Relaxed structures: In2GaAlN4

A uniaxial stress strained In2GaAlN4 along [100]. Positive strain is tensile. Indices refer to the conventional cell of the ordered crystal (Amm2). On the tetragonal axes of the simpler crystal in which Al and Ga aren't told apart, [100] is of the type <100>. The atoms and the rest of the lattice relaxed, so that the only stress is the imposed one.

In2GaAlN4 (Amm2), relaxed in HSE06 (VASP):
{"group": "Amm2", "cell": {"a": 3.314, "b": 6.628, "c": 9.482}, "sites": [["Al", "2a", 0, 0, 0.5002], ["Ga", "2a", 0, 0, 0.9997], ["In", "4e", 0.5, 0.2494, 0.75], ["N", "2b", 0.5, 0, 0.1102], ["N", "2b", 0.5, 0, 0.6056], ["N", "4d", 0, 0.2445, 0.3921]]}

In2GaAlN4 (Amm2), relaxed in PBEsol (VASP):
{"group": "Amm2", "cell": {"a": 3.315, "b": 6.632, "c": 9.492}, "sites": [["Al", "2a", 0, 0, 0.5005], ["Ga", "2a", 0, 0, 0.9995], ["In", "4e", 0.5, 0.2493, 0.75], ["N", "2b", 0.5, 0, 0.1096], ["N", "2b", 0.5, 0, 0.6053], ["N", "4d", 0, 0.2448, 0.3925]]}

In2GaAlN4 (Amm2), relaxed in revTPSS (VASP):
{"group": "Amm2", "cell": {"a": 3.328, "b": 6.66, "c": 9.569}, "sites": [["Al", "2a", 0, 0, 0.5004], ["Ga", "2a", 0, 0, 0.9996], ["In", "4e", 0.5, 0.249, 0.75], ["N", "2b", 0.5, 0, 0.1089], ["N", "2b", 0.5, 0, 0.6036], ["N", "4d", 0, 0.2441, 0.3938]]}

In2GaAlN4 (Amm2), -1% uniaxial strain along [100], relaxed in HSE06 (VASP):
{"group": "Amm2", "cell": {"a": 3.281, "b": 6.622, "c": 9.542}, "sites": [["Al", "2a", 0, 0, 0.5], ["Ga", "2a", 0, 0, 0.9995], ["In", "4e", 0.5, 0.2494, 0.7496], ["N", "2b", 0.5, 0, 0.1106], ["N", "2b", 0.5, 0, 0.6061], ["N", "4d", 0, 0.2445, 0.3923]]}

In2GaAlN4 (Amm2), -1% uniaxial strain along [100], relaxed in PBEsol (VASP):
{"group": "Amm2", "cell": {"a": 3.282, "b": 6.626, "c": 9.553}, "sites": [["Al", "2a", 0, 0, 0.5003], ["Ga", "2a", 0, 0, 0.9992], ["In", "4e", 0.5, 0.2493, 0.7495], ["N", "2b", 0.5, 0, 0.1101], ["N", "2b", 0.5, 0, 0.6058], ["N", "4d", 0, 0.2448, 0.3928]]}

In2GaAlN4 (Amm2), -1% uniaxial strain along [100], relaxed in r2SCAN (VASP):
{"group": "Amm2", "cell": {"a": 3.284, "b": 6.633, "c": 9.581}, "sites": [["Al", "2a", 0, 0, 0.5003], ["Ga", "2a", 0, 0, 0.999], ["In", "4e", 0.5, 0.2493, 0.7496], ["N", "2b", 0.5, 0, 0.1102], ["N", "2b", 0.5, 0, 0.6054], ["N", "4d", 0, 0.2439, 0.393]]}

In2GaAlN4 (Amm2), -1% uniaxial strain along [100], relaxed in revTPSS (VASP):
{"group": "Amm2", "cell": {"a": 3.294, "b": 6.653, "c": 9.631}, "sites": [["Al", "2a", 0, 0, 0.5002], ["Ga", "2a", 0, 0, 0.9992], ["In", "4e", 0.5, 0.249, 0.7495], ["N", "2b", 0.5, 0, 0.1095], ["N", "2b", 0.5, 0, 0.6042], ["N", "4d", 0, 0.2441, 0.394]]}

In2GaAlN4 (Amm2), -0.5% uniaxial strain along [100], relaxed in HSE06 (VASP):
{"group": "Amm2", "cell": {"a": 3.297, "b": 6.625, "c": 9.512}, "sites": [["Al", "2a", 0, 0, 0.5001], ["Ga", "2a", 0, 0, 0.9996], ["In", "4e", 0.5, 0.2494, 0.7498], ["N", "2b", 0.5, 0, 0.1104], ["N", "2b", 0.5, 0, 0.6058], ["N", "4d", 0, 0.2445, 0.3922]]}

In2GaAlN4 (Amm2), -0.5% uniaxial strain along [100], relaxed in PBEsol (VASP):
{"group": "Amm2", "cell": {"a": 3.298, "b": 6.629, "c": 9.523}, "sites": [["Al", "2a", 0, 0, 0.5004], ["Ga", "2a", 0, 0, 0.9993], ["In", "4e", 0.5, 0.2493, 0.7498], ["N", "2b", 0.5, 0, 0.1099], ["N", "2b", 0.5, 0, 0.6055], ["N", "4d", 0, 0.2448, 0.3926]]}

In2GaAlN4 (Amm2), -0.5% uniaxial strain along [100], relaxed in r2SCAN (VASP):
{"group": "Amm2", "cell": {"a": 3.3, "b": 6.636, "c": 9.552}, "sites": [["Al", "2a", 0, 0, 0.5004], ["Ga", "2a", 0, 0, 0.9992], ["In", "4e", 0.5, 0.2493, 0.7498], ["N", "2b", 0.5, 0, 0.11], ["N", "2b", 0.5, 0, 0.6052], ["N", "4d", 0, 0.2439, 0.3929]]}

In2GaAlN4 (Amm2), -0.5% uniaxial strain along [100], relaxed in revTPSS (VASP):
{"group": "Amm2", "cell": {"a": 3.311, "b": 6.656, "c": 9.599}, "sites": [["Al", "2a", 0, 0, 0.5003], ["Ga", "2a", 0, 0, 0.9994], ["In", "4e", 0.5, 0.249, 0.7498], ["N", "2b", 0.5, 0, 0.1092], ["N", "2b", 0.5, 0, 0.6039], ["N", "4d", 0, 0.2441, 0.3938]]}

In2GaAlN4 (Amm2), +0.5% uniaxial strain along [100], relaxed in HSE06 (VASP):
{"group": "Amm2", "cell": {"a": 3.33, "b": 6.631, "c": 9.452}, "sites": [["Al", "2a", 0, 0, 0.5004], ["Ga", "2a", 0, 0, 0.9999], ["In", "4e", 0.5, 0.2495, 0.7503], ["N", "2b", 0.5, 0, 0.1099], ["N", "2b", 0.5, 0, 0.6054], ["N", "4d", 0, 0.2445, 0.392]]}

In2GaAlN4 (Amm2), +0.5% uniaxial strain along [100], relaxed in PBEsol (VASP):
{"group": "Amm2", "cell": {"a": 3.332, "b": 6.635, "c": 9.461}, "sites": [["Al", "2a", 0, 0, 0.5006], ["Ga", "2a", 0, 0, 0.9996], ["In", "4e", 0.5, 0.2493, 0.7503], ["N", "2b", 0.5, 0, 0.1094], ["N", "2b", 0.5, 0, 0.605], ["N", "4d", 0, 0.2448, 0.3924]]}

In2GaAlN4 (Amm2), +0.5% uniaxial strain along [100], relaxed in r2SCAN (VASP):
{"group": "Amm2", "cell": {"a": 3.334, "b": 6.642, "c": 9.491}, "sites": [["Al", "2a", 0, 0, 0.5005], ["Ga", "2a", 0, 0, 0.9996], ["In", "4e", 0.5, 0.2493, 0.7503], ["N", "2b", 0.5, 0, 0.1095], ["N", "2b", 0.5, 0, 0.6046], ["N", "4d", 0, 0.2439, 0.3926]]}

In2GaAlN4 (Amm2), +0.5% uniaxial strain along [100], relaxed in revTPSS (VASP):
{"group": "Amm2", "cell": {"a": 3.344, "b": 6.662, "c": 9.534}, "sites": [["Al", "2a", 0, 0, 0.5005], ["Ga", "2a", 0, 0, 0.9997], ["In", "4e", 0.5, 0.249, 0.7503], ["N", "2b", 0.5, 0, 0.1086], ["N", "2b", 0.5, 0, 0.6033], ["N", "4d", 0, 0.2441, 0.3936]]}

In2GaAlN4 (Amm2), +1% uniaxial strain along [100], relaxed in HSE06 (VASP):
{"group": "Amm2", "cell": {"a": 3.347, "b": 6.634, "c": 9.42}, "sites": [["Al", "2a", 0, 0, 0.5005], ["Ga", "2a", 0, 0, 0], ["In", "4e", 0.5, 0.2495, 0.7505], ["N", "2b", 0.5, 0, 0.1097], ["N", "2b", 0.5, 0, 0.6051], ["N", "4d", 0, 0.2445, 0.3918]]}

In2GaAlN4 (Amm2), +1% uniaxial strain along [100], relaxed in PBEsol (VASP):
{"group": "Amm2", "cell": {"a": 3.348, "b": 6.638, "c": 9.429}, "sites": [["Al", "2a", 0, 0, 0.5008], ["Ga", "2a", 0, 0, 0.9998], ["In", "4e", 0.5, 0.2494, 0.7505], ["N", "2b", 0.5, 0, 0.1091], ["N", "2b", 0.5, 0, 0.6047], ["N", "4d", 0, 0.2448, 0.3923]]}

In2GaAlN4 (Amm2), +1% uniaxial strain along [100], relaxed in r2SCAN (VASP):
{"group": "Amm2", "cell": {"a": 3.35, "b": 6.645, "c": 9.459}, "sites": [["Al", "2a", 0, 0, 0.5006], ["Ga", "2a", 0, 0, 0.9998], ["In", "4e", 0.5, 0.2493, 0.7505], ["N", "2b", 0.5, 0, 0.1093], ["N", "2b", 0.5, 0, 0.6043], ["N", "4d", 0, 0.244, 0.3925]]}

In2GaAlN4 (Amm2), +1% uniaxial strain along [100], relaxed in revTPSS (VASP):
{"group": "Amm2", "cell": {"a": 3.361, "b": 6.665, "c": 9.501}, "sites": [["Al", "2a", 0, 0, 0.5007], ["Ga", "2a", 0, 0, 0.9999], ["In", "4e", 0.5, 0.2491, 0.7505], ["N", "2b", 0.5, 0, 0.1084], ["N", "2b", 0.5, 0, 0.6031], ["N", "4d", 0, 0.2441, 0.3935]]}

In2GaAlN4 (Amm2), +1% uniaxial strain along [100], other dimensions held, relaxed in HSE06 (VASP):
{"group": "Amm2", "cell": {"a": 3.347, "b": 6.627, "c": 9.482}, "sites": [["Al", "2a", 0, 0, 0.5004], ["Ga", "2a", 0, 0, 0.0001], ["In", "4e", 0.5, 0.2495, 0.7506], ["N", "2b", 0.5, 0, 0.1098], ["N", "2b", 0.5, 0, 0.6052], ["N", "4d", 0, 0.2446, 0.3917]]}

In2GaAlN4 (Amm2), +1% uniaxial strain along [100], other dimensions held, relaxed in PBEsol (VASP):
{"group": "Amm2", "cell": {"a": 3.348, "b": 6.632, "c": 9.492}, "sites": [["Al", "2a", 0, 0, 0.5007], ["Ga", "2a", 0, 0, 0.9998], ["In", "4e", 0.5, 0.2493, 0.7505], ["N", "2b", 0.5, 0, 0.1093], ["N", "2b", 0.5, 0, 0.6048], ["N", "4d", 0, 0.2449, 0.3921]]}

In2GaAlN4 (Amm2), +1% uniaxial strain along [100], other dimensions held, relaxed in r2SCAN (VASP):
{"group": "Amm2", "cell": {"a": 3.35, "b": 6.639, "c": 9.521}, "sites": [["Al", "2a", 0, 0, 0.5006], ["Ga", "2a", 0, 0, 0.9998], ["In", "4e", 0.5, 0.2493, 0.7505], ["N", "2b", 0.5, 0, 0.1094], ["N", "2b", 0.5, 0, 0.6045], ["N", "4d", 0, 0.244, 0.3923]]}

In2GaAlN4 (Amm2), +1% uniaxial strain along [100], other dimensions held, relaxed in revTPSS (VASP):
{"group": "Amm2", "cell": {"a": 3.361, "b": 6.659, "c": 9.565}, "sites": [["Al", "2a", 0, 0, 0.5006], ["Ga", "2a", 0, 0, 0], ["In", "4e", 0.5, 0.249, 0.7505], ["N", "2b", 0.5, 0, 0.1085], ["N", "2b", 0.5, 0, 0.6031], ["N", "4d", 0, 0.2442, 0.3934]]}
